Relaxed structures: Mg2VO4

In Mg2VO4, one V atom in 4 was replaced by Sc or Nb. All runs used one cell of 28 atoms, in which the atoms and the lattice relaxed.

Sc substituting for V in Mg2VO4 (Fd-3m), 1 in 4, spin-polarized, relaxed in PBEsol (our DFT code):
{"group": "P-4m2", "cell": {"a": 5.926, "c": 8.413}, "sites": [["Mg", "4j", 0, 0.2487, 0.6264], ["Mg", "4k", 0.2435, 0.5, 0.8748], ["O", "4j", 0, 0.2539, 0.3781], ["O", "4j", 0, 0.2676, 0.8599], ["O", "4k", 0.2491, 0.5, 0.128], ["O", "4k", 0.2577, 0.5, 0.618], ["Sc", "1a", 0, 0, 0], ["V", "1c", 0.5, 0.5, 0.5], ["V", "2g", 0, 0.5, 0.2507]]}

Sc substituting for V in Mg2VO4 (Fd-3m), 1 in 4, spin-polarized, relaxed in r2SCAN (VASP):
{"group": "P-4m2", "cell": {"a": 5.924, "c": 8.41}, "sites": [["Mg", "4j", 0, 0.2465, 0.6262], ["Mg", "4k", 0.2438, 0.5, 0.8761], ["O", "4j", 0, 0.2517, 0.3796], ["O", "4j", 0, 0.2692, 0.8586], ["O", "4k", 0.2519, 0.5, 0.1271], ["O", "4k", 0.2588, 0.5, 0.6173], ["Sc", "1a", 0, 0, 0], ["V", "1c", 0.5, 0.5, 0.5], ["V", "2g", 0, 0.5, 0.2505]]}

Nb substituting for V in Mg2VO4 (Fd-3m), 1 in 4, spin-polarized, relaxed in PBEsol (our DFT code):
{"group": "P-4m2", "cell": {"a": 5.942, "c": 8.362}, "sites": [["Mg", "4j", 0, 0.2534, 0.6181], ["Mg", "4k", 0.2588, 0.5, 0.8708], ["Nb", "1a", 0, 0, 0], ["O", "4j", 0, 0.2419, 0.372], ["O", "4j", 0, 0.2567, 0.8725], ["O", "4k", 0.2451, 0.5, 0.6259], ["O", "4k", 0.2502, 0.5, 0.1203], ["V", "1c", 0.5, 0.5, 0.5], ["V", "2g", 0, 0.5, 0.2522]]}

Nb substituting for V in Mg2VO4 (Fd-3m), 1 in 4, spin-polarized, relaxed in r2SCAN (VASP):
{"group": "P-4m2", "cell": {"a": 5.978, "c": 8.239}, "sites": [["Mg", "4j", 0, 0.2537, 0.6181], ["Mg", "4k", 0.2589, 0.5, 0.8708], ["Nb", "1a", 0, 0, 0], ["O", "4j", 0, 0.237, 0.3693], ["O", "4j", 0, 0.2589, 0.874], ["O", "4k", 0.2399, 0.5, 0.6229], ["O", "4k", 0.2542, 0.5, 0.1229], ["V", "1c", 0.5, 0.5, 0.5], ["V", "2g", 0, 0.5, 0.2543]]}
